Trigonal KRb2TlCl6 from first principles

This crystal was modelled from CsRb2TlCl6 (R3) by replacing Cs by K.

r2SCAN: meta-GGA DFT (our DFT code), gave the structure
G0W0@r2SCAN: many-body GW (VASP), at the r2SCAN geometry
PBEsol: plane-wave DFT (our DFT code), relaxed for itself

Computing times, on virtual CPUs of a shared AMD EPYC server
Method | k-points | One run
r2SCAN (our DFT code) | 4×4×4 | 36 s on 1 CPU
PBEsol (our DFT code) | 4×4×4 | 23 s on 1 CPU
r2SCAN+SOC (our DFT code) | 4×4×4 | 33 s on 2 CPUs
HSE06 (our DFT code) | 2×2×2 | 42 s on 1 CPU
HISS (our DFT code) | 2×2×2 | 47 s on 1 CPU
G0W0@r2SCAN (VASP) | 2×2×2 | not given
evGW@r2SCAN (VASP) | 2×2×2 | not given
One run is the wall time to compute the 10-atom cell from scratch, at fixed geometry with those k-points, plus any analysis of its bands, orbitals and charges, which differs between methods. Semilocal runs correct the energies, forces and stresses of HSE06 (our DFT code) and HISS (our DFT code) for a coarse k-mesh, and a single run's time leaves them out.

An atom moved by 1.1 Å as the cell relaxed, so its bonds may not be those that it was built with. The G0W0@r2SCAN gap is rough, as its basis and k-mesh aren't fully converged. Spin-orbit coupling is left out of the properties listed below, though the crystal holds Tl.

data_KRb2TlCl6
_symmetry_space_group_name_H-M 'R-3'
_symmetry_Int_Tables_number 148
_cell_length_a 7.938
_cell_length_b 7.938
_cell_length_c 18.034
_cell_angle_alpha 90
_cell_angle_beta 90
_cell_angle_gamma 120
loop_
_atom_site_label
_atom_site_fract_x
_atom_site_fract_y
_atom_site_fract_z
Cl1 0.0616 0.294 0.0831
Rb1 0 0 0.2372
K1 0 0 0.5
Tl1 0 0 0

Property | r2SCAN | G0W0@r2SCAN | PBEsol
Band gap (eV) | 2.94 | 5.14 | 2.53
Formation energy (eV/atom) | −1.743 | n/a | −1.539
Volume per atom (Å³) | 32.81 | n/a | 32.29
Mean static permittivity | 6.9 | n/a | 7.1

In r2SCAN the gap is indirect; the valence edge is mainly Cl p; the conduction edge is mainly Cl p and Tl s. evGW@r2SCAN tends to overestimate gaps. The self-consistent evGW@r2SCAN in the program VASP gives a band gap of 5.94 eV. LDA in the program Quantum ESPRESSO disagrees on the volume per atom, giving 29.63 Å³.

At 0 K, r2SCAN finds no imaginary vibration at the zone centre, though the machine-learned potential PET-OMat-S finds a vibration that is very soft or unstable.